Relaxed structures: Sc5HfN5

Hydrostatic pressure was applied to Sc5HfN5. The atoms and the lattice relaxed at each pressure.

Sc5HfN5 (C2/m), relaxed in r2SCAN:
{"group": "C2/m", "cell": {"a": 10.117, "b": 4.5, "c": 6.38, "beta": 108.58}, "sites": [["Hf", "2c", 0, 0, 0.5], ["N", "2d", 0, 0.5, 0.5], ["N", "4i", 0.1641, 0, 0.3331], ["N", "4i", 0.1651, 0, 0.8318], ["Sc", "2a", 0, 0, 0], ["Sc", "4i", 0.1704, 0.5, 0.343], ["Sc", "4i", 0.1771, 0.5, 0.8305]]}

Sc5HfN5 (C2/m), relaxed in PBEsol:
{"group": "C2/m", "cell": {"a": 10.043, "b": 4.472, "c": 6.335, "beta": 108.55}, "sites": [["Hf", "2c", 0, 0, 0.5], ["N", "2d", 0, 0.5, 0.5], ["N", "4i", 0.1647, 0, 0.3328], ["N", "4i", 0.1654, 0, 0.8327], ["Sc", "2a", 0, 0, 0], ["Sc", "4i", 0.1705, 0.5, 0.3429], ["Sc", "4i", 0.1767, 0.5, 0.8304]]}

Sc5HfN5 (C2/m), relaxed in HSE06:
{"group": "C2/m", "cell": {"a": 10.093, "b": 4.491, "c": 6.368, "beta": 108.55}, "sites": [["Hf", "2c", 0, 0, 0.5], ["N", "2d", 0, 0.5, 0.5], ["N", "4i", 0.1646, 0, 0.3325], ["N", "4i", 0.1654, 0, 0.8328], ["Sc", "2a", 0, 0, 0], ["Sc", "4i", 0.1706, 0.5, 0.3434], ["Sc", "4i", 0.1769, 0.5, 0.8303]]}

Sc5HfN5 (C2/m), at 3 GPa, relaxed in r2SCAN:
{"group": "C2/m", "cell": {"a": 10.065, "b": 4.479, "c": 6.347, "beta": 108.57}, "sites": [["Hf", "2c", 0, 0, 0.5], ["N", "2d", 0, 0.5, 0.5], ["N", "4i", 0.1643, 0, 0.3329], ["N", "4i", 0.1652, 0, 0.8321], ["Sc", "2a", 0, 0, 0], ["Sc", "4i", 0.1702, 0.5, 0.3423], ["Sc", "4i", 0.1767, 0.5, 0.8307]]}

Sc5HfN5 (C2/m), at 3 GPa, relaxed in PBEsol:
{"group": "C2/m", "cell": {"a": 9.991, "b": 4.45, "c": 6.302, "beta": 108.55}, "sites": [["Hf", "2c", 0, 0, 0.5], ["N", "2d", 0, 0.5, 0.5], ["N", "4i", 0.1648, 0, 0.3327], ["N", "4i", 0.1655, 0, 0.8329], ["Sc", "2a", 0, 0, 0], ["Sc", "4i", 0.1702, 0.5, 0.3422], ["Sc", "4i", 0.1762, 0.5, 0.8306]]}

Sc5HfN5 (C2/m), at 3 GPa, relaxed in HSE06:
{"group": "C2/m", "cell": {"a": 10.042, "b": 4.469, "c": 6.336, "beta": 108.55}, "sites": [["Hf", "2c", 0, 0, 0.5], ["N", "2d", 0, 0.5, 0.5], ["N", "4i", 0.1647, 0, 0.3323], ["N", "4i", 0.1655, 0, 0.8331], ["Sc", "2a", 0, 0, 0], ["Sc", "4i", 0.1704, 0.5, 0.3427], ["Sc", "4i", 0.1765, 0.5, 0.8305]]}

Sc5HfN5 (C2/m), at 6 GPa, relaxed in r2SCAN:
{"group": "C2/m", "cell": {"a": 10.016, "b": 4.458, "c": 6.317, "beta": 108.57}, "sites": [["Hf", "2c", 0, 0, 0.5], ["N", "2d", 0, 0.5, 0.5], ["N", "4i", 0.1644, 0, 0.3328], ["N", "4i", 0.1653, 0, 0.8324], ["Sc", "2a", 0, 0, 0], ["Sc", "4i", 0.17, 0.5, 0.3417], ["Sc", "4i", 0.1762, 0.5, 0.8309]]}

Sc5HfN5 (C2/m), at 6 GPa, relaxed in PBEsol:
{"group": "C2/m", "cell": {"a": 9.943, "b": 4.43, "c": 6.272, "beta": 108.54}, "sites": [["Hf", "2c", 0, 0, 0.5], ["N", "2d", 0, 0.5, 0.5], ["N", "4i", 0.165, 0, 0.3325], ["N", "4i", 0.1657, 0, 0.8332], ["Sc", "2a", 0, 0, 0], ["Sc", "4i", 0.17, 0.5, 0.3416], ["Sc", "4i", 0.1758, 0.5, 0.8308]]}

Sc5HfN5 (C2/m), at 6 GPa, relaxed in HSE06:
{"group": "C2/m", "cell": {"a": 9.994, "b": 4.449, "c": 6.306, "beta": 108.55}, "sites": [["Hf", "2c", 0, 0, 0.5], ["N", "2d", 0, 0.5, 0.5], ["N", "4i", 0.1649, 0, 0.3322], ["N", "4i", 0.1656, 0, 0.8333], ["Sc", "2a", 0, 0, 0], ["Sc", "4i", 0.1703, 0.5, 0.3421], ["Sc", "4i", 0.176, 0.5, 0.8307]]}

Sc5HfN5 (C2/m), at 9 GPa, relaxed in r2SCAN:
{"group": "C2/m", "cell": {"a": 9.969, "b": 4.439, "c": 6.288, "beta": 108.57}, "sites": [["Hf", "2c", 0, 0, 0.5], ["N", "2d", 0, 0.5, 0.5], ["N", "4i", 0.1646, 0, 0.3327], ["N", "4i", 0.1654, 0, 0.8326], ["Sc", "2a", 0, 0, 0], ["Sc", "4i", 0.1698, 0.5, 0.3411], ["Sc", "4i", 0.1758, 0.5, 0.831]]}

Sc5HfN5 (C2/m), at 9 GPa, relaxed in PBEsol:
{"group": "C2/m", "cell": {"a": 9.897, "b": 4.411, "c": 6.244, "beta": 108.54}, "sites": [["Hf", "2c", 0, 0, 0.5], ["N", "2d", 0, 0.5, 0.5], ["N", "4i", 0.1652, 0, 0.3324], ["N", "4i", 0.1658, 0, 0.8335], ["Sc", "2a", 0, 0, 0], ["Sc", "4i", 0.1698, 0.5, 0.341], ["Sc", "4i", 0.1753, 0.5, 0.831]]}

Sc5HfN5 (C2/m), at 9 GPa, relaxed in HSE06:
{"group": "C2/m", "cell": {"a": 9.948, "b": 4.43, "c": 6.277, "beta": 108.54}, "sites": [["Hf", "2c", 0, 0, 0.5], ["N", "2d", 0, 0.5, 0.5], ["N", "4i", 0.165, 0, 0.332], ["N", "4i", 0.1657, 0, 0.8336], ["Sc", "2a", 0, 0, 0], ["Sc", "4i", 0.1701, 0.5, 0.3416], ["Sc", "4i", 0.1756, 0.5, 0.8309]]}
